Tetragonal LiLa2CuO2Te2 from first principles

This crystal was built from LiLa2CuO2S2 (P-4m2) by replacing S by Te.

How was it computed?
The geometry is from r2SCAN (our DFT code, 500 eV cutoff) under symmetry constraints. Single-point runs followed with the hybrid HSE06 (our DFT code). Values from PBEsol (our DFT code) follow a separate relaxation.

Computing times, on virtual CPUs of a shared AMD EPYC server
Method | k-points | One run
r2SCAN (our DFT code) | 6×6×3 | 41 s on 1 CPU
PBEsol (our DFT code) | 6×6×3 | 26 s on 1 CPU
r2SCAN+D4 (our DFT code) | 6×6×3 | 1.8 min on 1 CPU
rMS-RPBEl (VASP) | 6×6×3 | not given
DD-PBE0 (our DFT code) | 4×4×2 | 62 s on 1 CPU
HSE06 (our DFT code) | 4×4×2 | 92 s on 1 CPU
One run is the wall time to compute the 8-atom cell from scratch, at fixed geometry with those k-points, plus any analysis of its bands, orbitals and charges, which differs between methods. One run of DD-PBE0 (our DFT code) leaves out the run for its permittivity. Semilocal runs correct the energies, forces and stresses of HSE06 (our DFT code) for a coarse k-mesh, and a single run's time leaves them out.

Spin-orbit coupling is left out of the properties listed below, though the crystal holds Te. The HSE06 k-mesh is coarse, which can put its gap about 0.05 eV off.

Where are the atoms?
The crystal is tetragonal (P-4m2). Its primitive cell in JSON:
{"lattice_angstrom": [[0.0, 0.0, 4.2061], [-4.2061, 0.0, 0.0], [0.0, -9.4492, 0.0]], "species": ["Li", "O", "O", "Te", "Te", "Cu", "La", "La"], "fractional": [[0.0, 0.0, 0.0], [0.5, 0.5, 0.5], [0.0, 0.0, 0.5], [0.0, 0.5, 0.8255], [0.5, 0.0, 0.1745], [0.5, 0.5, 0.0], [0.0, 0.5, 0.3764], [0.5, 0.0, 0.6236]]}

What does the calculation predict?
Band gap (eV): r2SCAN gives 2.05, HSE06 gives 2.65, PBEsol gives 1.62
Formation energy (eV/atom): r2SCAN gives −2.304, PBEsol gives −2.107
Volume per atom (Å³): r2SCAN gives 20.90, PBEsol gives 20.05
Mean static permittivity: r2SCAN gives 17.9, PBEsol gives 18.4

In r2SCAN the gap is direct; the valence edge is mainly Te p and Cu d; the conduction edge is mainly La f and La d. WC in the program GPAW has no result, as it didn't converge within the allowed steps.

What is known of its stability?
At 0 K, r2SCAN finds no imaginary vibration at the zone centre.